Relaxed structures: CdZn5S6

The amount of Al in CdZn5S6 was varied, by putting it in place of one Zn atom (site 4 of 5) in cells of 48 and 12 atoms. In each cell the atoms and the lattice relaxed.

CdZn5S6 (R3m), relaxed in PBEsol (VASP):
{"group": "R3m", "cell": {"a": 3.833, "c": 56.842}, "sites": [["Cd", "3a", 0, 0, 0.9988], ["S", "3a", 0, 0, 0.18], ["S", "3a", 0, 0, 0.4051], ["S", "3a", 0, 0, 0.5673], ["S", "3a", 0, 0, 0.6846], ["S", "3a", 0, 0, 0.7926], ["S", "3a", 0, 0, 0.9547], ["Zn", "3a", 0, 0, 0.2208], ["Zn", "3a", 0, 0, 0.4459], ["Zn", "3a", 0, 0, 0.6081], ["Zn", "3a", 0, 0, 0.7252], ["Zn", "3a", 0, 0, 0.8334]]}

CdZn5S6 (R3m), relaxed in PBE+D3(BJ) (CP2K):
{"group": "R3m", "cell": {"a": 3.855, "c": 57.192}, "sites": [["Cd", "3a", 0, 0, 0.0013], ["S", "3a", 0, 0, 0.0454], ["S", "3a", 0, 0, 0.2072], ["S", "3a", 0, 0, 0.3154], ["S", "3a", 0, 0, 0.4328], ["S", "3a", 0, 0, 0.5949], ["S", "3a", 0, 0, 0.8201], ["Zn", "3a", 0, 0, 0.1664], ["Zn", "3a", 0, 0, 0.2748], ["Zn", "3a", 0, 0, 0.392], ["Zn", "3a", 0, 0, 0.5539], ["Zn", "3a", 0, 0, 0.7794]]}

Al substituting for Zn (site 4 of 5) in CdZn5S6 (R3m), 5% Al, relaxed in PBEsol (VASP):
{"group": "R3m", "cell": {"a": 7.687, "c": 56.993}, "sites": [["Al", "3a", 0, 0, 0.7739], ["Cd", "3a", 0, 0, 0.5021], ["Cd", "9b", 0.1669, 0.3338, 0.8348], ["S", "3a", 0, 0, 0.0946], ["S", "3a", 0, 0, 0.3202], ["S", "3a", 0, 0, 0.5458], ["S", "3a", 0, 0, 0.7072], ["S", "3a", 0, 0, 0.8135], ["S", "3a", 0, 0, 0.9329], ["S", "9b", 0.0002, 0.5001, 0.9329], ["S", "9b", 0.0007, 0.5004, 0.5454], ["S", "9b", 0.1667, 0.3334, 0.0408], ["S", "9b", 0.1668, 0.3336, 0.6535], ["S", "9b", 0.1674, 0.3348, 0.1488], ["S", "9b", 0.1682, 0.3364, 0.4282], ["Zn", "3a", 0, 0, 0.0536], ["Zn", "3a", 0, 0, 0.2793], ["Zn", "3a", 0, 0, 0.6661], ["Zn", "3a", 0, 0, 0.8922], ["Zn", "9b", 0, 0.5, 0.2793], ["Zn", "9b", 0.0007, 0.5003, 0.8921], ["Zn", "9b", 0.0051, 0.5025, 0.7754], ["Zn", "9b", 0.1667, 0.3335, 0.9997], ["Zn", "9b", 0.167, 0.334, 0.3864]]}

Al substituting for Zn (site 4 of 5) in CdZn5S6 (R3m), 5% Al, relaxed in PBE+D3(BJ) (CP2K):
{"group": "R3m", "cell": {"a": 7.725, "c": 57.39}, "sites": [["Al", "3a", 0, 0, 0.7259], ["Cd", "3a", 0, 0, 0.9979], ["Cd", "9b", 0.0002, 0.5001, 0.9985], ["S", "3a", 0, 0, 0.1797], ["S", "3a", 0, 0, 0.4053], ["S", "3a", 0, 0, 0.5666], ["S", "3a", 0, 0, 0.6867], ["S", "3a", 0, 0, 0.7929], ["S", "3a", 0, 0, 0.9542], ["S", "9b", 0.0014, 0.5007, 0.6846], ["S", "9b", 0.0059, 0.503, 0.4054], ["S", "9b", 0.1667, 0.3334, 0.513], ["S", "9b", 0.1668, 0.3335, 0.9004], ["S", "9b", 0.1669, 0.3338, 0.126], ["S", "9b", 0.1674, 0.3349, 0.2878], ["Zn", "3a", 0, 0, 0.2206], ["Zn", "3a", 0, 0, 0.4461], ["Zn", "3a", 0, 0, 0.6072], ["Zn", "3a", 0, 0, 0.8338], ["Zn", "9b", 0.0001, 0.5, 0.8337], ["Zn", "9b", 0.0007, 0.5003, 0.4472], ["Zn", "9b", 0.1669, 0.3339, 0.9413], ["Zn", "9b", 0.1674, 0.3348, 0.5539], ["Zn", "9b", 0.1681, 0.3363, 0.0581]]}

Al substituting for Zn (site 4 of 5) in CdZn5S6 (R3m), 20% Al, relaxed in PBEsol (VASP):
12
Lattice="-3.8835 0 0 1.9418 -3.3632 0 1.9418 1.1211 18.839" pbc="T T T"
S 0 -2.242 1.109
Al 0 -2.242 3.372
S -1.942 -1.121 4.033
Zn -1.942 -1.121 6.43
S 0 -2.242 7.068
Zn 0 -2.242 9.428
S 0 0 10.122
Zn 0 0 12.466
S 1.942 -1.121 13.178
Zn 1.942 -1.121 15.514
S 0 -2.242 16.251
Cd 0 -2.242 18.769

Al substituting for Zn (site 4 of 5) in CdZn5S6 (R3m), 20% Al, relaxed in PBE+D3(BJ) (CP2K):
12
Lattice="-3.8999 0 0 1.95 -3.3774 0 1.95 1.1258 18.953" pbc="T T T"
S 0 -2.252 1.125
Al 0 -2.252 3.385
S -1.95 -1.126 4.046
Zn -1.95 -1.126 6.48
S 0 -2.252 7.121
Zn 0 -2.252 9.501
S 0 0 10.18
Zn 0 0 12.533
S 1.95 -1.126 13.252
Zn 1.95 -1.126 15.608
S 0 -2.252 16.344
Cd 0 -2.252 18.877
